Ba2SrMgZn2Se6 (C2/m)

This crystal was modelled from BaCaZnSe3 (Cmcm) by replacing 50% of the Ca by Mg in an ordered pattern, then replacing Ca by Sr.

How was it computed?
We optimised the atoms and lattice with plane-wave r2SCAN in our DFT code, keeping the symmetry. We then ran the hybrid HSE06 (our DFT code) on the result. For comparison we relaxed it with PBEsol (our DFT code) and the machine-learned potential PET-OMat-S.

Computing times, on virtual CPUs of a shared AMD EPYC server
Method | k-points | One run
r2SCAN (our DFT code) | 6×6×2 | 79 s on 1 CPU
PBEsol (our DFT code) | 6×6×2 | 54 s on 1 CPU
DD-RSH-CAM (VASP) | 4×4×1 | not given
HSE06 (our DFT code) | 5×5×2 | 65 s on 4 CPUs
PET-OMat-S | n/a | under 1 s on 1 CPU
One run is the wall time to compute the 12-atom cell from scratch, at fixed geometry with those k-points, plus any analysis of its bands, orbitals and charges, which differs between methods. One run of DD-RSH-CAM (VASP) leaves out the run for its permittivity. Semilocal runs correct the energies, forces and stresses of HSE06 (our DFT code) for a coarse k-mesh, and a single run's time leaves them out.

The HSE06 k-mesh is coarse, which can put its gap about 0.05 eV off.

Where are the atoms?
The crystal is monoclinic, C2/m (No. 12), with a = 14.098 Å, b = 4.219 Å, c = 11.253 Å, β = 92.9°. Its sites are Mg 2a (0, 0, 0); Sr 2c (0, 0, 1/2); Zn 4i (0.4666, 0, 0.2404); Se 4i (0.0676, 0, 0.2368), 4i (0.3591, 0, 0.4011), 4i (0.3753, 0, 0.0500); Ba 4i (0.7506, 0, 0.2137). Ba has 7 Se at 3.30 to 3.38 Å; Sr has 6 Se at 3.07 to 3.16 Å; Mg has 6 Se at 2.79 to 2.82 Å.

What is known of its stability?
At 0 K, r2SCAN finds no imaginary vibration at the zone centre.

What does the calculation predict?
Property | r2SCAN | HSE06 | PBEsol | PET-OMat-S
Band gap (eV) | 2.40 | 2.83 | 1.85 | n/a
Formation energy (eV/atom) | −1.696 | n/a | −1.460 | −1.446
Volume per atom (Å³) | 27.85 | n/a | 26.72 | 28.65
Mean static permittivity | 12.1 | n/a | 12.8 | n/a
Bulk modulus (GPa) | n/a | n/a | 32 | 31
Harmonic-mean electron mass (m_e) | 0.422 | 0.405 | 0.401 | n/a
Harmonic-mean hole mass (m_e) | 0.62 | 0.58 | 0.52 | n/a

In r2SCAN the gap is indirect; the valence edge is mainly Se p.